Relaxed structures: Co3GeSnS2

In Co3GeSnS2, the spins of the Co atoms were started parallel, alternating in sign from one plane of Co to the next, or absent. Indices refer to the conventional cell of the ordered crystal (R-3m). The atoms, the lattice and the sizes of the moments relaxed in each state.

Co3GeSnS2 (R-3m), spins ferromagnetic, relaxed in PBEsol (VASP):
{"group": "R-3m", "cell": {"a": 5.115, "c": 12.974}, "sites": [["Co", "9d", 0, 0.5, 0.5], ["Ge", "3b", 0, 0, 0.5], ["S", "6c", 0, 0, 0.2863], ["Sn", "3a", 0, 0, 0]]}

Co3GeSnS2 (R-3m), spins alternating (0001) planes, relaxed in PBEsol (VASP):
{"group": "R-3m", "cell": {"a": 5.11, "c": 12.983}, "sites": [["Co", "9d", 0, 0.5, 0.5], ["Ge", "3b", 0, 0, 0.5], ["S", "6c", 0, 0, 0.2864], ["Sn", "3a", 0, 0, 0]]}

Co3GeSnS2 (R-3m), no spin, relaxed in PBEsol (VASP):
{"group": "R-3m", "cell": {"a": 5.11, "c": 12.986}, "sites": [["Co", "9d", 0, 0.5, 0.5], ["Ge", "3b", 0, 0, 0.5], ["S", "6c", 0, 0, 0.2864], ["Sn", "3a", 0, 0, 0]]}
